Relaxed structures: RuCoNi

In RuCoNi, a fraction x of the Ni atoms was replaced by Rh. Every composition used one cell of 12 atoms with 4 of these sites, and the atoms and the lattice relaxed.

Ru2Co2NiRh (Pmm2), spin-polarized, relaxed in PBEsol (VASP):
{"group": "Pmm2", "cell": {"a": 2.603, "b": 3.627, "c": 7.647}, "sites": [["Co", "1b", 0, 0.5, 0.8369], ["Co", "1c", 0.5, 0, 0.9888], ["Ni", "1c", 0.5, 0, 0.6788], ["Rh", "1b", 0, 0.5, 0.5108], ["Ru", "1b", 0, 0.5, 0.1567], ["Ru", "1c", 0.5, 0, 0.328]]}

RuCoRh (Pmm2), spin-polarized, relaxed in PBEsol (VASP):
{"group": "Pmm2", "cell": {"a": 2.627, "b": 3.675, "c": 7.754}, "sites": [["Co", "1b", 0, 0.5, 0.8423], ["Co", "1c", 0.5, 0, 0.9954], ["Rh", "1b", 0, 0.5, 0.5029], ["Rh", "1c", 0.5, 0, 0.6796], ["Ru", "1b", 0, 0.5, 0.1574], ["Ru", "1c", 0.5, 0, 0.3225]]}
